RuNi3 (I4/mmm)

RuNi3 was built from CoPt3 (I4/mmm) by replacing Pt by Ni, then replacing Co by Ru.

How was it computed?
Structure relaxed by r2SCAN in our DFT code. Also run on that structure: PBEsol+SOC (VASP). Relaxed separately: the hybrid HSE06 (our DFT code) and PBEsol (our DFT code).

Computing times, on virtual CPUs of a shared AMD EPYC server
Method | k-points | One run
r2SCAN (our DFT code) | 14×14×14 | 46 s on 1 CPU
PBEsol (our DFT code) | 14×14×14 | 40 s on 1 CPU
PBEsol+SOC (VASP) | 14×14×14 | not given
r2SCAN+rVV10 (our DFT code) | 14×14×14 | 33 s on 1 CPU
HSE06 (our DFT code) | 11×11×11 | 38 s on 6 CPUs
RPA@PBEsol (VASP) | n/a | not given
PBEsol+DMFT (w2dynamics) | 20×20×20 | not given
One run is the wall time to compute the 4-atom cell from scratch, at fixed geometry with those k-points, plus any analysis of its bands, orbitals and charges, which differs between methods. The RPA's time for a cell covers about twenty starts of its program, on the primitive cell and several k-meshes, which count as one run. DMFT's k-points and times are for primitive cells, which can have fewer atoms, and one run covers its bands and all the iterations of its loop.

The properties listed below are for a state with no moment on Ni. The Fermi velocity is from interpolated bands, which at times puts it 10 to 20% too low. HSE06 tends to make a metal's bands too wide and its moments too large, so a GGA is often nearer to measurement. The density of states is a broadened average over interpolated bands, and can be 20% or more from the value at the Fermi level itself.

Where are the atoms?
The crystal is tetragonal (I4/mmm). Its primitive cell in extended XYZ format, in Å:
4
Lattice="-1.7742 1.7742 3.5602 1.7742 -1.7742 3.5602 1.7742 1.7742 -3.5602" pbc="T T T"
Ru 0 0 0
Ni 0 0 3.56
Ni 0 1.774 1.78
Ni 1.774 0 1.78

What does the calculation predict?
Property | r2SCAN | HSE06 | PBEsol | PBEsol+SOC
Formation energy (eV/atom) | 0.139 | 0.288 | 0.092 | n/a
Volume per atom (Å³) | 11.21 | 11.14 | 11.11 | n/a
Bulk modulus (GPa) | n/a | 253 | 264 | n/a
Density of states at E_F (states/eV per atom) | 1.43 | 0.59 | 1.55 | 1.58
Shear modulus (GPa) | n/a | 113 | 118 | n/a
Debye temperature from elasticity (K) | n/a | 493 | 503 | n/a
Highest phonon at Γ (cm⁻¹) | 284 | 289 | 288 | n/a
Mean Fermi velocity (10⁵ m/s) | 2.3 | 4.2 | 2.1 | n/a

It has no band gap in r2SCAN, and the states at the Fermi level are mainly Ni d and Ru d. It has none in HSE06 either. Dynamical mean-field theory (PBEsol+DMFT in w2dynamics; U = 8.5 eV and J = 0.93 eV on Ni d; U = 4.7 eV and J = 0.62 eV on Ru d) describes the paramagnet at 600 K. Such results depend on U and J. The paramagnet is a Fermi liquid. It has a mass enhancement of 1.6 and no large unscreened d moment.

What is known of its stability?
At 0 K, r2SCAN finds no imaginary vibration at the zone centre. In r2SCAN it is unstable against its elements. The RPA's numerical error is about 5 meV per atom in a crystal with a clear gap and 15 in one without (40 in a magnetic metal), or at times three times that, so it doesn't resolve smaller differences. Its formation energies count from magnetic elements whose own energies can be 0.1 to 0.2 eV per atom off. In RPA@PBEsol (VASP), at the r2SCAN geometry and so with some strain energy, this crystal's formation energy from the elements is 0.123 eV/atom.